Monoclinic Ba2Ca2Ag4As3P from first principles

This crystal was built from BaCaAg2As2 (P-3m1) by replacing 25% of the As by P in an ordered pattern.

How was it computed?
We optimised the atoms and lattice with plane-wave r2SCAN in our DFT code, keeping the symmetry. For comparison we relaxed it with PBEsol (our DFT code) and the hybrid HISS+SOC (our DFT code).

Computing times, on virtual CPUs of a shared AMD EPYC server
Method | k-points | One run
r2SCAN (our DFT code) | 6×6×6 | 3.3 min on 2 CPUs
PBEsol (our DFT code) | 6×6×6 | 3 min on 1 CPU
HSE06 (VASP) | 3×3×3 | not given
HISS+SOC (our DFT code) | 4×4×4 | 5.4 min on 16 CPUs
G0W0@r2SCAN (VASP) | 3×2×3 | not given
One run is the wall time to compute the 12-atom cell from scratch, at fixed geometry with those k-points, plus any analysis of its bands, orbitals and charges, which differs between methods. Semilocal runs correct the energies, forces and stresses of HISS+SOC (our DFT code) for a coarse k-mesh, and a single run's time leaves them out.

The formation energy's elemental references include orthorhombic P. HISS is a doubly range-separated hybrid on PBE, with exact exchange only at middle range.

Where are the atoms?
The crystal is monoclinic, Cm (No. 8), with a = 18.378 Å, b = 4.516 Å, c = 7.823 Å, β = 115.2°. Its sites are Ca 2a (0.2517, 0, 0.249), 2a (0.7498, 0, 0.752); P 2a (0.3647, 0, 0.033); As 2a (0.8645, 0, 0.530), 2a (0.6343, 0, 0.968), 2a (0.1344, 0, 0.468); Ag 2a (0.1427, 0, 0.809), 2a (0.6457, 0, 0.312), 2a (0.8573, 0, 0.182), 2a (0.3565, 0, 0.699); Ba 2a (0.9996, 0, 0.001), 2a (0.4989, 0, 0.497).

What does the calculation predict?
Property | Method and value
Band gap (eV) | r2SCAN gives 0.35, PBEsol gives 0.00, HISS+SOC gives 0.73
Formation energy (eV/atom) | r2SCAN gives −0.900, PBEsol gives −0.789
Volume per atom (Å³) | r2SCAN gives 24.48, PBEsol gives 23.54, HISS+SOC gives 24.54
Bulk modulus (GPa) | PBEsol gives 58
Harmonic-mean hole mass (m_e) | r2SCAN gives 0.08, HISS+SOC gives 0.11
Shear modulus (GPa) | PBEsol gives 34

In r2SCAN the valence edge is mainly As p.

What is known of its stability?
At 0 K, r2SCAN finds no imaginary vibration at the zone centre.